FePd2PtNi4 (P2/m)

FePd2PtNi4 was derived from FeCo2PtNi4 (Pmmm; itself made from Ni3Fe by substitution) by replacing Co by Pd, then rearranging the Fe and Pt atoms into a pattern of space group P2/m.

Structure relaxed by r2SCAN in our DFT code. Relaxed separately: PBEsol (our DFT code) and the machine-learned potential MACE-MPA-0.

Computing times, on virtual CPUs of a shared AMD EPYC server
Method | k-points | One run
r2SCAN (our DFT code) | 7×5×5 | 2.5 min on 12 CPUs
r2SCAN (VASP) | 7×5×5 | not given
PBEsol (our DFT code) | 7×5×5 | 2.1 min on 4 CPUs
MACE-MPA-0 | n/a | under 1 s on 1 CPU
One run is the wall time to compute the 24-atom cell from scratch, at fixed geometry with those k-points, plus any analysis of its bands, orbitals and charges, which differs between methods.

r2SCAN tends to overstate a metal's moments. The spins were started parallel, and another order may lie lower.

data_FePd2PtNi4
_symmetry_space_group_name_H-M 'P2/m'
_symmetry_Int_Tables_number 10
_cell_length_a 5.191
_cell_length_b 7.5
_cell_length_c 8.078
_cell_angle_alpha 90
_cell_angle_beta 105.98
_cell_angle_gamma 90
loop_
_atom_site_label
_atom_site_fract_x
_atom_site_fract_y
_atom_site_fract_z
Fe1 0.3313 0.5 0.1622
Pt1 0 0.5 0.5
Pd1 0 0.2589 0
Pd2 0.6667 0.2509 0.333
Ni1 0.1667 0.2488 0.3333
Ni2 0.5 0.2593 0
Ni3 0.1627 0 0.8302
Ni4 0.5 0 0.5
Ni5 0.8226 0.5 0.162
Ni6 0.5 0.5 0.5
Pt2 0.3339 0 0.1687
Fe2 0 0 0.5

At 0 K, MACE-MPA-0 finds no imaginary vibration in a supercell of 48 atoms.

Formation energy (eV/atom): r2SCAN gives −0.067, PBEsol gives −0.031, MACE-MPA-0 gives −0.035
Spin moment per atom (μB): r2SCAN gives 0.94, PBEsol gives 0.82
Volume per atom (Å³): r2SCAN gives 12.60, PBEsol gives 12.30, MACE-MPA-0 gives 12.95
Bulk modulus (GPa): MACE-MPA-0 gives 196

It has no band gap in r2SCAN, and the states at the Fermi level are mainly Ni d.